Magnetic moments of CuCrO2F2 (P21/m)

The starting structure is that of LiVO2F2 (P21/m), with V replaced by Cr, and Li replaced by Cu.

Method
VASP relaxed the atoms and the lattice in PBE+U, with PBE PAW potentials (O, F, Cr_pv, Cu), a 520 eV cutoff, Gaussian smearing of 0.05 eV, U = 3.7 eV on Cr d and 4×6×4 k-points along the computed cell's own vectors. r2SCAN was run once at that geometry, with no U, from the same starting spins. Its potential for Cr has the 3p shell in the core. The spins are collinear and spin–orbit coupling is left out, so no moment has an orbital part. An atom's moment is the part within a sphere round it, so the atoms' moments needn't add up to the cell's. In a test, such moments on V to Ni lay typically 0.2 to 0.4 μB from measured ordered moments. In a test, a search of spin orders like the one below ended with antiparallel spins for three in four known antiferromagnets, and with parallel ones for seven in eight ferromagnets.

Computing times, on virtual CPUs of a shared Intel Xeon server
Method | k-points | Work | Runs | Total CPU time
PBE+U (VASP) | 4×6×4 | 1 cell of 12 atoms, relaxed | 9 | 6.5 h
r2SCAN (VASP) | 4×6×4 | 1 cell of 12 atoms, fixed geometry | 1 | 59 min
A total includes any relaxation, mostly from another method's geometry, and further runs for band edges, spin states, other properties or references, whose cells and meshes can differ.

The PBE+U formation energy is against the pure elements, each relaxed by the same method but with no U on Cr. It includes the fitted corrections of Wang et al. (2021) that the Materials Project uses: −0.687 eV for each O, −0.462 eV for each F and −1.999 eV for each Cr. In a test on known compounds, such values lay typically 0.05 eV per atom from measured enthalpies, and over 0.18 in one case of ten. It doesn't show whether the crystal is stable against other compounds.

Structure
The crystal is monoclinic, P21/m (No. 11), with a = 6.320 Å, b = 3.730 Å, c = 6.588 Å, β = 112.2°. These and the sites are of the conventional cell, and the computed one has 12 atoms.

Element | Site | Position | Spin moment in PBE+U (μB) | Spin moment in r2SCAN (μB)
O | 2e | 0.1409, 3/4, 0.0630 | −0.08 | −0.06
O | 2e | 0.4816, 1/4, 0.3104 | −0.42 | −0.14
F | 2e | 0.2806, 1/4, 0.8645 | −0.07 | 0.05
F | 2e | 0.0919, 1/4, 0.3778 | −0.03 | 0.04
Cr | 2e | 0.2005, 1/4, 0.1318 | 2.24 | 2.10
Cu | 2e | 0.7573, 1/4, 0.2880 | −0.59 | 0.57

Results
Property | Method and value
Net spin moment of the 12-atom cell | PBE+U gives 2.00 μB, r2SCAN gives 5.19 μB
Formation energy | PBE+U gives −1.868 eV/atom
Volume | PBE+U gives 11.99 Å³ per atom

In PBE+U the state given has antiparallel spins that don't cancel, and a gap at the computed k-points. Its spins started with sizes of 4 μB on Cr and 1 μB on Cu. The crystal was first relaxed from a start with parallel spins, and two other patterns of signs were then tried at that geometry. The first state is the one given. The nearest other had antiparallel spins that cancel, and lay 2 meV per atom of Cr or Cu above it. So small a difference leaves the true order open. The relaxation kept the symmetry of the atoms and their starting spins. Any distortions of under 0.02 Å were then averaged out. r2SCAN reached another spin state than PBE+U did.